Relaxed structures: Ga2O3

The amount of Hf in Ga2O3 was varied, by putting it in place of one Ga atom in cells of 70, 40 and 10 atoms. In each cell the atoms and the lattice relaxed.

Hf substituting for Ga in Ga2O3 (R-3c), 3.57% Hf, relaxed in r2SCAN:
{"group": "R3", "cell": {"a": 13.284, "c": 13.53}, "sites": [["Ga", "3a", 0, 0, 0.1365], ["Ga", "3a", 0, 0, 0.6452], ["Ga", "3a", 0, 0, 0.8562], ["Ga", "9b", 0.0471, 0.2369, 0.8107], ["Ga", "9b", 0.0473, 0.2379, 0.0219], ["Ga", "9b", 0.049, 0.2453, 0.3098], ["Ga", "9b", 0.05, 0.2395, 0.523], ["Ga", "9b", 0.1408, 0.7177, 0.1478], ["Ga", "9b", 0.1419, 0.7125, 0.3569], ["Ga", "9b", 0.1425, 0.7136, 0.6438], ["Ga", "9b", 0.1439, 0.7165, 0.8542], ["Hf", "3a", 0, 0, 0.3569], ["O", "9b", 0.0022, 0.3222, 0.9161], ["O", "9b", 0.0137, 0.6714, 0.7507], ["O", "9b", 0.0361, 0.5682, 0.9171], ["O", "9b", 0.0389, 0.8913, 0.083], ["O", "9b", 0.0431, 0.9138, 0.7498], ["O", "9b", 0.0517, 0.562, 0.5833], ["O", "9b", 0.0559, 0.5854, 0.2508], ["O", "9b", 0.0599, 0.903, 0.4198], ["O", "9b", 0.1326, 0.0411, 0.2486], ["O", "9b", 0.1357, 0.3691, 0.4159], ["O", "9b", 0.1384, 0.3906, 0.0829], ["O", "9b", 0.1471, 0.0395, 0.9167], ["O", "9b", 0.1512, 0.0595, 0.5825], ["O", "9b", 0.1549, 0.3844, 0.7497]]}

Hf substituting for Ga in Ga2O3 (R-3c), 6.25% Hf, relaxed in r2SCAN:
{"group": "R3", "cell": {"a": 10.088, "c": 13.604}, "sites": [["Ga", "3a", 0, 0, 0.1472], ["Ga", "3a", 0, 0, 0.356], ["Ga", "3a", 0, 0, 0.8634], ["Ga", "9b", 0.0048, 0.5039, 0.8527], ["Ga", "9b", 0.1668, 0.3343, 0.4774], ["Ga", "9b", 0.168, 0.8316, 0.9767], ["Ga", "9b", 0.1711, 0.8283, 0.6906], ["Hf", "3a", 0, 0, 0.6435], ["O", "9b", 0.0008, 0.6509, 0.2505], ["O", "9b", 0.0042, 0.8474, 0.7519], ["O", "9b", 0.0123, 0.186, 0.5801], ["O", "9b", 0.0141, 0.3334, 0.0823], ["O", "9b", 0.0177, 0.837, 0.0838], ["O", "9b", 0.1511, 0, 0.2498], ["O", "9b", 0.1659, 0.6807, 0.0834], ["O", "9b", 0.1664, 0.4852, 0.5842]]}

Hf substituting for Ga in Ga2O3 (R-3c), 6.25% Hf, relaxed in PBEsol:
{"group": "R3", "cell": {"a": 10.114, "c": 13.607}, "sites": [["Ga", "3a", 0, 0, 0.1468], ["Ga", "3a", 0, 0, 0.3563], ["Ga", "3a", 0, 0, 0.8633], ["Ga", "9b", 0.0046, 0.5038, 0.8529], ["Ga", "9b", 0.167, 0.3346, 0.4772], ["Ga", "9b", 0.1679, 0.8317, 0.9765], ["Ga", "9b", 0.1708, 0.8285, 0.6909], ["Hf", "3a", 0, 0, 0.6433], ["O", "9b", 0.0001, 0.1508, 0.2498], ["O", "9b", 0.0009, 0.6504, 0.2505], ["O", "9b", 0.0042, 0.8483, 0.7519], ["O", "9b", 0.0127, 0.1859, 0.5804], ["O", "9b", 0.0146, 0.3336, 0.0823], ["O", "9b", 0.0181, 0.8369, 0.0836], ["O", "9b", 0.1658, 0.681, 0.0835], ["O", "9b", 0.1663, 0.4847, 0.584]]}

Hf substituting for Ga in Ga2O3 (R-3c), 25% Hf, spin-polarized, relaxed in r2SCAN:
10
Lattice="2.5657 -4.444 0 -2.5657 -4.444 0 0 2.9627 -4.8809" pbc="T T T"
Ga 0 -2.963 -4.082
O -1.032 -4.582 -3.621
O 1.919 -3.047 -3.621
O -0.887 -1.259 -3.621
Ga 0 -5.925 -2.578
Ga 0 0 -2.248
O 0.825 -4.472 -1.421
O -1.719 -2.923 -1.421
O 0.894 -1.494 -1.421
Hf 0 -2.963 -0.371

Hf substituting for Ga in Ga2O3 (R-3c), 25% Hf, spin-polarized, relaxed in PBEsol:
10
Lattice="2.5854 -4.478 0 -2.5854 -4.478 0 0 2.9853 -4.7827" pbc="T T T"
Ga 0 -2.985 -4.071
O -1.045 -4.609 -3.569
O 1.929 -3.079 -3.569
O -0.884 -1.268 -3.569
Ga 0 -5.971 -2.567
Ga 0 0 -2.173
O 0.825 -4.546 -1.343
O -1.764 -2.92 -1.343
O 0.939 -1.49 -1.343
Hf 0 -2.985 -0.368
